Relaxed structures: Mg2AuAg

One point defect at a time was put into Mg2AuAg: Ag vacancy; Au-on-Ag antisite; Au vacancy. The perfect cell has 32 atoms. Its lattice was held, and the atoms relaxed.

A neutral Ag vacancy in Mg2AuAg (P4/mmm), 32-atom cell, relaxed in r2SCAN:
{"group": "I4/mmm", "cell": {"a": 9.255, "c": 13.226}, "sites": [["Ag", "2b", 0, 0, 0.5], ["Ag", "4c", 0, 0.5, 0], ["Ag", "4d", 0, 0.5, 0.25], ["Ag", "4e", 0, 0, 0.2534], ["Au", "8f", 0.25, 0.25, 0.25], ["Au", "8h", 0.2487, 0.2487, 0.5], ["Mg", "16n", 0, 0.2451, 0.1225], ["Mg", "16n", 0, 0.2515, 0.3745]]}

A neutral Ag vacancy in Mg2AuAg (P4/mmm), 32-atom cell, relaxed in PBEsol:
{"group": "I4/mmm", "cell": {"a": 9.223, "c": 13.126}, "sites": [["Ag", "2b", 0, 0, 0.5], ["Ag", "4c", 0, 0.5, 0], ["Ag", "4d", 0, 0.5, 0.25], ["Ag", "4e", 0, 0, 0.2542], ["Au", "8f", 0.25, 0.25, 0.25], ["Au", "8h", 0.2478, 0.2478, 0.5], ["Mg", "16n", 0, 0.2447, 0.1223], ["Mg", "16n", 0, 0.2518, 0.3744]]}

A neutral Au-on-Ag antisite in Mg2AuAg (P4/mmm), 32-atom cell, relaxed in r2SCAN:
{"group": "I4/mmm", "cell": {"a": 9.255, "c": 13.226}, "sites": [["Ag", "2b", 0, 0, 0.5], ["Ag", "4c", 0, 0.5, 0], ["Ag", "4d", 0, 0.5, 0.25], ["Ag", "4e", 0, 0, 0.252], ["Au", "2a", 0, 0, 0], ["Au", "8f", 0.25, 0.25, 0.25], ["Au", "8h", 0.2459, 0.2459, 0.5], ["Mg", "16n", 0, 0.2474, 0.1233], ["Mg", "16n", 0, 0.2509, 0.3743]]}

A neutral Au-on-Ag antisite in Mg2AuAg (P4/mmm), 32-atom cell, relaxed in PBEsol:
{"group": "I4/mmm", "cell": {"a": 9.223, "c": 13.126}, "sites": [["Ag", "2b", 0, 0, 0.5], ["Ag", "4c", 0, 0.5, 0], ["Ag", "4d", 0, 0.5, 0.25], ["Ag", "4e", 0, 0, 0.2516], ["Au", "2a", 0, 0, 0], ["Au", "8f", 0.25, 0.25, 0.25], ["Au", "8h", 0.2465, 0.2465, 0.5], ["Mg", "16n", 0, 0.2479, 0.1236], ["Mg", "16n", 0, 0.2507, 0.3744]]}

A neutral Au vacancy in Mg2AuAg (P4/mmm), 32-atom cell, relaxed in r2SCAN:
{"group": "I4/mmm", "cell": {"a": 9.255, "c": 13.226}, "sites": [["Ag", "8f", 0.25, 0.25, 0.25], ["Ag", "8h", 0.2473, 0.2473, 0], ["Au", "2a", 0, 0, 0], ["Au", "4c", 0, 0.5, 0], ["Au", "4d", 0, 0.5, 0.25], ["Au", "4e", 0, 0, 0.2532], ["Mg", "16n", 0, 0.2491, 0.376], ["Mg", "16n", 0, 0.25, 0.1259]]}

A neutral Au vacancy in Mg2AuAg (P4/mmm), 32-atom cell, relaxed in PBEsol:
{"group": "I4/mmm", "cell": {"a": 9.223, "c": 13.126}, "sites": [["Ag", "8f", 0.25, 0.25, 0.25], ["Ag", "8h", 0.2467, 0.2467, 0.5], ["Au", "2b", 0, 0, 0.5], ["Au", "4c", 0, 0.5, 0], ["Au", "4d", 0, 0.5, 0.25], ["Au", "4e", 0, 0, 0.2485], ["Mg", "16n", 0, 0.248, 0.1235], ["Mg", "16n", 0, 0.2505, 0.374]]}
